Relaxed structures: HCdOCl

Films of HCdOCl with (11-20) faces were cut to different thicknesses. Each has the bulk's composition, and bare surfaces. The in-plane lattice was held at the bulk's, and all atoms relaxed.

The (11-20) surface of HCdOCl (P63mc), 3.7 Å film, relaxed in r2SCAN:
16
Lattice="10.2691 0 0 0 6.3893 0 0 0 14.8293" pbc="T T F"
Cl 6.711 0.612 6.298
H 8.42 2.718 6.265
O 9.382 2.759 6.293
O 4.247 3.63 6.293
H 3.285 3.671 6.265
Cl 1.577 5.777 6.298
Cd 10.193 1.052 7.236
Cd 5.058 5.337 7.236
Cd 5.058 2.142 7.594
Cd 10.193 4.247 7.594
O 4.247 0.436 8.536
Cl 1.577 2.582 8.531
Cl 6.711 3.807 8.531
O 9.382 5.954 8.536
H 3.285 0.476 8.565
H 8.42 5.913 8.565

The (11-20) surface of HCdOCl (P63mc), 3.7 Å film, relaxed in PBEsol:
16
Lattice="10.2071 0 0 0 6.337 0 0 0 14.8293" pbc="T T F"
Cl 6.649 0.733 6.264
H 8.364 2.49 6.276
O 9.339 2.563 6.276
H 3.261 3.847 6.276
O 4.236 3.774 6.276
Cl 1.545 5.604 6.264
Cd 10.143 0.903 7.294
Cd 5.04 5.434 7.294
Cd 5.04 2.265 7.535
Cd 10.143 4.072 7.535
O 4.236 0.605 8.553
H 3.261 0.679 8.553
Cl 1.545 2.435 8.565
Cl 6.649 3.902 8.565
H 8.364 5.658 8.553
O 9.339 5.732 8.553

The (11-20) surface of HCdOCl (P63mc), 5.5 Å film, relaxed in r2SCAN:
24
Lattice="10.2691 0 0 0 6.3893 0 0 0 16.6585" pbc="T T F"
Cl 6.926 0.586 5.914
Cl 1.791 5.804 5.914
H 8.378 2.594 6.286
H 3.243 3.796 6.286
O 9.305 2.741 6.509
O 4.171 3.649 6.509
Cd 0.079 0.925 6.574
Cd 5.214 5.465 6.574
H 3.369 0.06 8.329
O 4.316 0.265 8.329
Cl 1.587 2.444 8.329
Cd 4.391 2.463 8.329
Cl 6.721 3.945 8.329
Cd 9.526 3.926 8.329
O 9.451 6.124 8.329
H 8.504 6.329 8.329
Cd 0.079 0.925 10.084
O 9.305 2.741 10.149
O 4.171 3.649 10.149
Cd 5.214 5.465 10.084
H 8.378 2.594 10.372
H 3.243 3.796 10.372
Cl 6.926 0.586 10.745
Cl 1.791 5.804 10.745

The (11-20) surface of HCdOCl (P63mc), 5.5 Å film, relaxed in PBEsol:
24
Lattice="10.2071 0 0 0 6.337 0 0 0 16.6585" pbc="T T F"
Cl 6.986 0.493 5.738
Cl 1.882 5.844 5.738
H 8.26 2.323 6.318
H 3.157 4.014 6.318
O 9.188 2.572 6.519
O 4.084 3.765 6.519
Cd 0.13 0.829 6.573
Cd 5.233 5.508 6.573
H 3.408 0.139 8.329
O 4.356 0.39 8.329
Cl 1.534 2.397 8.329
Cd 4.234 2.584 8.329
Cd 9.337 3.753 8.329
Cl 6.637 3.94 8.329
O 9.46 5.947 8.329
H 8.512 6.198 8.329
Cd 0.13 0.829 10.086
O 9.188 2.572 10.14
O 4.084 3.765 10.14
Cd 5.233 5.508 10.086
H 8.26 2.323 10.341
H 3.157 4.014 10.341
Cl 6.986 0.493 10.921
Cl 1.882 5.844 10.921

The (11-20) surface of HCdOCl (P63mc), 7.3 Å film, relaxed in r2SCAN:
32
Lattice="10.2691 0 0 0 6.3893 0 0 0 18.4878" pbc="T T F"
Cl 6.47 0.976 6.161
Cl 1.335 5.414 6.161
H 8.413 2.752 6.506
O 9.374 2.832 6.516
H 3.279 3.637 6.506
O 4.239 3.557 6.516
Cd 0.023 0.973 6.764
Cd 5.157 5.416 6.764
Cd 4.998 2.239 8.11
Cd 10.132 4.15 8.11
Cl 1.729 2.215 8.339
Cl 6.863 4.174 8.339
H 3.315 0.144 8.506
O 4.282 0.157 8.492
H 8.45 6.246 8.506
O 9.417 6.232 8.492
O 9.417 3.038 9.996
H 8.45 3.051 9.982
H 3.315 3.338 9.982
O 4.282 3.352 9.996
Cl 6.863 0.98 10.149
Cl 1.729 5.41 10.149
Cd 10.132 0.955 10.378
Cd 4.998 5.434 10.378
Cd 5.157 2.222 11.724
Cd 0.023 4.168 11.724
H 3.279 0.443 11.982
O 4.239 0.362 11.972
H 8.413 5.947 11.982
O 9.374 6.027 11.972
Cl 1.335 2.219 12.326
Cl 6.47 4.17 12.326

The (11-20) surface of HCdOCl (P63mc), 7.3 Å film, relaxed in PBEsol:
32
Lattice="10.2071 0 0 0 6.337 0 0 0 18.4878" pbc="T T F"
Cl 6.38 1.091 6.148
Cl 1.276 5.246 6.148
H 8.337 2.53 6.526
O 9.303 2.683 6.49
O 4.199 3.654 6.49
H 3.233 3.807 6.526
Cd 0.098 0.889 6.812
Cd 5.202 5.448 6.812
Cd 4.92 2.317 8.066
Cd 10.023 4.02 8.066
Cl 1.759 2.193 8.319
Cl 6.863 4.144 8.319
H 3.296 0.224 8.518
O 4.278 0.239 8.517
H 8.399 6.113 8.518
O 9.381 6.098 8.517
H 8.399 2.944 9.97
O 9.381 2.929 9.971
H 3.296 3.393 9.97
O 4.278 3.408 9.971
Cl 6.863 0.975 10.169
Cl 1.759 5.362 10.169
Cd 10.023 0.851 10.422
Cd 4.92 5.486 10.422
Cd 5.202 2.28 11.676
Cd 0.098 4.057 11.676
O 4.199 0.485 11.998
H 3.233 0.638 11.962
H 8.337 5.699 11.962
O 9.303 5.852 11.998
Cl 1.276 2.077 12.34
Cl 6.38 4.26 12.34

The (11-20) surface of HCdOCl (P63mc), 9.1 Å film, relaxed in r2SCAN:
40
Lattice="10.2691 0 0 0 6.3893 0 0 0 20.3171" pbc="T T F"
Cl 6.433 0.964 6.142
Cl 1.299 5.425 6.142
H 8.401 2.825 6.591
O 9.363 2.879 6.619
O 4.228 3.511 6.619
H 3.266 3.565 6.591
Cd 10.249 0.991 6.668
Cd 5.115 5.398 6.668
Cd 4.993 2.203 8.238
Cd 10.128 4.186 8.238
Cl 1.73 2.18 8.288
Cl 6.864 4.209 8.288
O 4.246 0.098 8.433
O 9.381 6.292 8.433
H 3.282 0.06 8.493
H 8.416 6.329 8.493
Cd 0.045 1.034 10.159
Cl 6.765 1.098 10.159
H 8.505 3.047 10.159
O 9.471 3.113 10.159
H 3.371 3.343 10.159
O 4.337 3.276 10.159
Cl 1.631 5.292 10.159
Cd 5.179 5.355 10.159
H 3.282 0.06 11.824
H 8.416 6.329 11.824
O 4.246 0.098 11.884
O 9.381 6.292 11.884
Cl 1.73 2.18 12.029
Cl 6.864 4.209 12.029
Cd 4.993 2.203 12.079
Cd 10.128 4.186 12.079
Cd 10.249 0.991 13.649
Cd 5.115 5.398 13.649
H 8.401 2.825 13.726
O 9.363 2.879 13.698
O 4.228 3.511 13.698
H 3.266 3.565 13.726
Cl 6.433 0.964 14.175
Cl 1.299 5.425 14.175

The (11-20) surface of HCdOCl (P63mc), 9.1 Å film, relaxed in PBEsol:
40
Lattice="10.2071 0 0 0 6.337 0 0 0 20.3171" pbc="T T F"
Cl 6.357 0.981 6.161
Cl 1.254 5.356 6.161
O 9.292 2.845 6.622
O 4.188 3.492 6.622
Cd 10.196 0.977 6.701
H 8.32 2.756 6.669
H 3.217 3.581 6.669
Cd 5.093 5.359 6.701
Cd 4.969 2.197 8.24
Cd 10.073 4.14 8.24
Cl 1.736 2.171 8.293
Cl 6.839 4.166 8.293
O 4.23 0.108 8.461
O 9.333 6.229 8.461
H 3.254 0.065 8.552
H 8.357 6.271 8.552
Cd 0.091 1.019 10.159
Cl 6.759 1.091 10.159
H 8.453 2.991 10.159
O 9.431 3.078 10.159
H 3.35 3.346 10.159
O 4.328 3.258 10.159
Cl 1.655 5.246 10.159
Cd 5.195 5.318 10.159
H 3.254 0.065 11.765
H 8.357 6.271 11.765
O 4.23 0.108 11.856
O 9.333 6.229 11.856
Cl 1.736 2.171 12.024
Cl 6.839 4.166 12.024
Cd 4.969 2.197 12.077
Cd 10.073 4.14 12.077
Cd 10.196 0.977 13.616
H 8.32 2.756 13.648
H 3.217 3.581 13.648
Cd 5.093 5.359 13.616
O 9.292 2.845 13.695
O 4.188 3.492 13.695
Cl 6.357 0.981 14.156
Cl 1.254 5.356 14.156
